Relaxed structures: RuNi2AgAl4

One point defect at a time was put into RuNi2AgAl4: Ni vacancy (site 1 of 2); Ag vacancy; Ni-on-Ag antisite. The perfect cell has 32 atoms. Its lattice was held, and the atoms relaxed.

A neutral Ni vacancy (site 1 of 2) in RuNi2AgAl4 (P4/mmm), 32-atom cell, relaxed in LDA (Quantum ESPRESSO):
{"group": "I4/mmm", "cell": {"a": 8.276, "c": 11.909}, "sites": [["Ag", "8h", 0.2477, 0.2477, 0], ["Al", "16n", 0, 0.2467, 0.1321], ["Al", "16n", 0, 0.2525, 0.3709], ["Ni", "2b", 0, 0, 0.5], ["Ni", "4c", 0, 0.5, 0], ["Ni", "8f", 0.25, 0.25, 0.25], ["Ru", "4d", 0, 0.5, 0.25], ["Ru", "4e", 0, 0, 0.2571]]}

A neutral Ag vacancy in RuNi2AgAl4 (P4/mmm), 32-atom cell, relaxed in LDA (Quantum ESPRESSO):
{"group": "I4/mmm", "cell": {"a": 8.276, "c": 11.909}, "sites": [["Ag", "2a", 0, 0, 0], ["Ag", "4c", 0, 0.5, 0], ["Al", "16n", 0, 0.2379, 0.377], ["Al", "16n", 0, 0.2514, 0.1322], ["Ni", "4d", 0, 0.5, 0.25], ["Ni", "4e", 0, 0, 0.2497], ["Ni", "8h", 0.2488, 0.2488, 0], ["Ru", "8f", 0.25, 0.25, 0.25]]}

A neutral Ni-on-Ag antisite in RuNi2AgAl4 (P4/mmm), 32-atom cell, relaxed in LDA (Quantum ESPRESSO):
{"group": "I4/mmm", "cell": {"a": 8.276, "c": 11.909}, "sites": [["Ag", "2a", 0, 0, 0], ["Ag", "4c", 0, 0.5, 0], ["Al", "16n", 0, 0.2398, 0.375], ["Al", "16n", 0, 0.2511, 0.1315], ["Ni", "2b", 0, 0, 0.5], ["Ni", "4d", 0, 0.5, 0.25], ["Ni", "4e", 0, 0, 0.2503], ["Ni", "8h", 0.2495, 0.2495, 0.5], ["Ru", "8f", 0.25, 0.25, 0.25]]}
